Monoclinic TiCu from first principles

The starting structure is that of AlCu (P-1), with Al replaced by Ti.

How was it computed?
VASP relaxed the cell in PBE, with PBE PAW potentials (Ti_sv, Cu), a 500 eV cutoff, Gaussian smearing of 0.1 eV. That geometry also served for r2SCAN (GPAW). A copy was also relaxed with the machine-learned potential SevenNet-0.

Computing times, on virtual CPUs of a shared server
Method | k-points | One run
PBE (VASP) | 8×8×8 | not given
r2SCAN (GPAW) | 8×8×8 | 73 min on 8 CPUs
SevenNet-0 | n/a | under 1 s on 1 CPU
One run is the wall time to compute the 10-atom cell from scratch, at fixed geometry with those k-points, plus any analysis of its bands, orbitals and charges, which differs between methods.

A machine-learned potential finds that this structure, once disturbed, distorts and gains at least 46 meV per atom. The spins were started parallel, and another order may lie lower.

Where are the atoms?
The crystal is monoclinic (C2/m). Its primitive cell in fractional coordinates:
a, b, c = 4.148, 6.774, 6.712 Å; α, β, γ = 58.57°, 72°, 72.17°
Ti 0.5 0.5 0.5
Ti 0.8446 0.4442 0.8666
Ti 0.1554 0.5558 0.1335
Ti 0.6335 0.9299 0.803
Ti 0.3665 0.0701 0.197
Cu 0 0 0
Cu 0.7269 0.2182 0.328
Cu 0.2731 0.7818 0.672
Cu 0.8906 0.7804 0.4384
Cu 0.1094 0.2196 0.5616

What does the calculation predict?
Formation energy (eV/atom): PBE gives 0.041, SevenNet-0 gives −0.077
Spin moment per atom (μB): PBE gives 0.16, r2SCAN gives 0.15
Volume per atom (Å³): PBE gives 15.06, SevenNet-0 gives 14.67
Bulk modulus (GPa): SevenNet-0 gives 116

It has no band gap in PBE, and the states at the Fermi level are mainly Ti d.

What is known of its stability?
At 0 K, SevenNet-0 finds it unstable, with imaginary vibration in a supercell of 80 atoms (down to 47i cm⁻¹). In PBE another structure, of space group P4/mmm, lies 95 meV/atom lower.